SrFeIrP2 (I-4m2)

SrFeIrP2 was modelled from BaMnRhP2 (I-4m2) by replacing Mn by Fe, then replacing Ba by Sr, then replacing Rh by Ir.

How was it computed?
r2SCAN: meta-GGA DFT (our DFT code), gave the structure
HSE06: hybrid DFT (our DFT code), relaxed for itself
PBEsol: plane-wave DFT (our DFT code), relaxed for itself
MACE-MPA-0: machine-learned potential, relaxed for itself

Computing times, on virtual CPUs of a shared AMD EPYC server
Method | k-points | One run
r2SCAN (our DFT code) | 9×9×9 | 44 s on 1 CPU
r2SCAN (VASP) | 9×9×9 | not given
PBEsol (our DFT code) | 9×9×9 | 30 s on 1 CPU
HSE06 (our DFT code) | 7×7×7 | 84 s on 2 CPUs
MACE-MPA-0 | n/a | under 1 s on 1 CPU
PBEsol+DMFT (w2dynamics) | 12×12×12 | not given
One run is the wall time to compute the 5-atom cell from scratch, at fixed geometry with those k-points, plus any analysis of its bands, orbitals and charges, which differs between methods. DMFT's k-points and times are for primitive cells, which can have fewer atoms, and one run covers its bands and all the iterations of its loop.

The properties listed below are for a state with no moment on Fe. The formation energy's elemental references include orthorhombic P. HSE06 tends to make a metal's bands too wide and its moments too large, so a GGA is often nearer to measurement. The density of states is a broadened average over interpolated bands, and can be 20% or more from the value at the Fermi level itself.

What does the calculation predict?
Property | r2SCAN | HSE06 | PBEsol | MACE-MPA-0
Formation energy (eV/atom) | −0.839 | −0.662 | −0.890 | −0.814
Volume per atom (Å³) | 17.69 | 17.43 | 17.16 | 17.91
Bulk modulus (GPa) | n/a | 104 | 100 | 84
Density of states at E_F (states/eV per atom) | 0.37 | 0.26 | 0.45 | n/a
Shear modulus (GPa) | n/a | 60 | 55 | 33
Debye temperature from elasticity (K) | n/a | 360 | 343 | 269
Highest phonon at Γ (cm⁻¹) | 409 | 419 | 404 | 332

It has no band gap in r2SCAN. It has none in HSE06 either. Dynamical mean-field theory (PBEsol+DMFT in w2dynamics; U = 6.6 eV and J = 0.82 eV on Fe d; a static U of 2 eV on P p) describes the paramagnet at 600 K. Such results depend on U and J, and some true Mott insulators stay metals. The paramagnet is a Fermi liquid. It has a mass enhancement of 1.2 and no large unscreened d moment.

What is known of its stability?
At 0 K, r2SCAN finds no imaginary vibration at the zone centre.

Where are the atoms?
The crystal is tetragonal, I-4m2 (No. 119), with a = 3.876 Å, c = 11.772 Å. Its sites are P 4e (0, 0, 0.3513); Fe 2c (0, 1/2, 1/4); Ir 2d (1/2, 0, 1/4); Sr 2a (0, 0, 0).